Computed properties of Mn2FeNi2CoAl2 (P-4m2)

Mn2FeNi2CoAl2 was built from Hf2FeIr2CoGa2 (P-4m2) by replacing Hf by Mn, then replacing Ga by Al, then replacing Ir by Ni.

We optimised the atoms and lattice with plane-wave PBEsol in our DFT code, keeping the symmetry. We then ran TM (VASP) on the result. For comparison we relaxed it with the machine-learned potential PET-OMat-S.

Computing times, on virtual CPUs of a shared AMD EPYC server
Method | k-points | One run
PBEsol (our DFT code) | 10×10×7 | 2.2 min on 1 CPU
TM (VASP) | 10×10×7 | not given
r2SCAN (our DFT code) | 10×10×7 | 2 min on 1 CPU
PET-OMat-S | n/a | under 1 s on 1 CPU
PBEsol+DMFT (w2dynamics) | 10×10×8 | not given
One run is the wall time to compute the 8-atom cell from scratch, at fixed geometry with those k-points, plus any analysis of its bands, orbitals and charges, which differs between methods. DMFT's k-points and times are for primitive cells, which can have fewer atoms, and one run covers its bands and all the iterations of its loop.

The formation energy's elemental references include antiferromagnetic fcc Mn. TM is Tao and Mo's meta-GGA, which comes from an expansion of the density matrix. The density of states is a broadened average over interpolated bands, and can be 20% or more from the value at the Fermi level itself. Bulk Mn2FeNi2CoAl2 was computed with parallel spins. At its relaxed geometry under PBEsol, one antiparallel start ends about 45 meV per magnetic atom higher, and no other order was tried.

The crystal is tetragonal (P-4m2). Its primitive cell in POSCAR format:
Mn2FeNi2CoAl2
1.0
4.0168 0 0
0 4.0168 0
0 0 5.6616
Fe Co Al Mn Ni
1 1 2 2 2
Direct
0 0 0
0.5 0.5 0.5
0 0.5 0.7494
0.5 0 0.2506
0 0.5 0.2475
0.5 0 0.7525
0.5 0.5 0
0 0 0.5

Formation energy (eV/atom): PBEsol gives −0.313, PET-OMat-S gives −0.344
Spin moment per atom (μB): PBEsol gives 1.12, TM gives 1.12
Volume per atom (Å³): PBEsol gives 11.42, PET-OMat-S gives 11.80
Bulk modulus (GPa): PBEsol gives 196, PET-OMat-S gives 177
Density of states at E_F (states/eV per atom): PBEsol gives 0.56, TM gives 0.41
Shear modulus (GPa): PBEsol gives 97, PET-OMat-S gives 85

It has no band gap in PBEsol. The hybrid HSE06 in our DFT code has no result, as its electronic state failed the program's own checks. Dynamical mean-field theory (PBEsol+DMFT in w2dynamics; U = 7.3 eV and J = 0.88 eV on Co d; U = 6.6 eV and J = 0.82 eV on Fe d; U = 6 eV and J = 0.76 eV on Mn d; U = 8.5 eV and J = 0.93 eV on Ni d) describes the paramagnet at 600 K. Such results depend on U and J. The paramagnet is a bad metal, in which d electrons of Mn scatter too strongly to form quasiparticles, so it has no mass enhancement. It has unscreened d moments of up to 3.2 μB.

At 0 K, PBEsol finds no imaginary vibration at the zone centre, though r2SCAN in our DFT code finds it unstable against strain.